Crystal record: Li4In2SbAs (P4/mmm)

This crystal was derived from Li2InSb (P4/mmm; itself made from LiPb by substitution) by making a 1 + 1 superlattice of Sb and As (110) planes (on the ordered crystal's own axes).

The geometry is from PBEsol (VASP, 520 eV cutoff) under symmetry constraints. Values from the machine-learned potential PET-OMAD-S follow a separate relaxation.

Computing times, on virtual CPUs of a shared server
Method | k-points | One run
PBEsol (VASP) | 8×8×5 | not given
MS2 (GPAW) | 8×8×5 | 3 min on 4 CPUs
PET-OMAD-S | n/a | under 1 s on 1 CPU
One run is the wall time to compute the 8-atom cell from scratch, at fixed geometry with those k-points, plus any analysis of its bands, orbitals and charges, which differs between methods.

A machine-learned potential finds that this structure, once disturbed, distorts and gains at least 36 meV per atom. The density of states is a broadened average over interpolated bands, and can be 20% or more from the value at the Fermi level itself.

Method | Formation energy (eV/atom) | Volume per atom (Å³) | Bulk modulus (GPa) | Density of states within 0.4 eV of E_F (states/eV per atom)
PBEsol | −0.353 | 18.57 | n/a | 0.28
PET-OMAD-S | −0.358 | 18.40 | 39 | n/a

It has no band gap in PBEsol. With 10×10×7 k-points in place of 8×8×5, PBEsol gives a density of states within 0.4 eV of E_F of 0.31 states/eV per atom.

At 0 K, PET-OMAD-S finds it unstable, with imaginary vibration in a supercell of 64 atoms (down to 77i cm⁻¹).

The crystal is tetragonal (P4/mmm). Its primitive cell in extended XYZ format, in Å:
8
Lattice="-4.5968 0 0 0 0 -4.5968 0 -7.0319 0" pbc="T T T"
Li 0 -5.156 0
Li -2.298 -5.156 -2.298
Li 0 -1.876 0
Li -2.298 -1.876 -2.298
In -2.298 0 0
In 0 0 -2.298
As -2.298 -3.516 0
Sb 0 -3.516 -2.298